Trigonal Pb2Ge7Si3 from first principles

This crystal was built from Sn2Ge7Si3 (P3m1; itself made from Ge by substitution) by replacing Sn by Pb.

How was it computed?
Structure relaxed by r2SCAN in our DFT code. Relaxed separately: the hybrid HSE06 (our DFT code) and PBEsol (our DFT code).

Computing times, on virtual CPUs of a shared AMD EPYC server
Method | k-points | One run
r2SCAN (our DFT code) | 9×9×2 | 1.9 min on 1 CPU
PBEsol (our DFT code) | 9×9×2 | 56 s on 1 CPU
r2SCAN+rVV10 (VASP) | 9×9×2 | not given
HSE06 (our DFT code) | 9×9×2 | 90 s on 8 CPUs
HISS (our DFT code) | 9×9×2 | 80 s on 8 CPUs
One run is the wall time to compute the 12-atom cell from scratch, at fixed geometry with those k-points, plus any analysis of its bands, orbitals and charges, which differs between methods.

HSE06 tends to make a metal's bands too wide and its moments too large, so a GGA is often nearer to measurement. The density of states is a broadened average over interpolated bands, and can be 20% or more from the value at the Fermi level itself.

Where are the atoms?
data_Pb2Ge7Si3
_symmetry_space_group_name_H-M 'P3m1'
_symmetry_Int_Tables_number 156
_cell_length_a 4.087
_cell_length_b 4.087
_cell_length_c 20.509
_cell_angle_alpha 90
_cell_angle_beta 90
_cell_angle_gamma 120
loop_
_atom_site_label
_atom_site_fract_x
_atom_site_fract_y
_atom_site_fract_z
Si1 0.6667 0.3333 0.1391
Si2 0.6667 0.3333 0.3606
Si3 0.6667 0.3333 0.4751
Ge1 0.6667 0.3333 0.0207
Ge2 0.3333 0.6667 0.1752
Ge3 0.3333 0.6667 0.5111
Ge4 0.6667 0.3333 0.7019
Ge5 0.3333 0.6667 0.8607
Ge6 0.6667 0.3333 0.8216
Ge7 0.3333 0.6667 0.9814
Pb1 0.3333 0.6667 0.3084
Pb2 0.3333 0.6667 0.6443

What does the calculation predict?
Formation energy (eV/atom): r2SCAN gives 0.188, HSE06 gives 0.201, PBEsol gives 0.194
Volume per atom (Å³): r2SCAN gives 24.72, HSE06 gives 24.72, PBEsol gives 24.58
Bulk modulus (GPa): PBEsol gives 60
Density of states within 0.4 eV of E_F (states/eV per atom): r2SCAN gives 0.14, HSE06 gives 0.10, PBEsol gives 0.19

It has no band gap in r2SCAN. It has none in HSE06 or HISS either.

What is known of its stability?
At 0 K, r2SCAN finds no imaginary vibration at the zone centre. In r2SCAN it is unstable against its elements.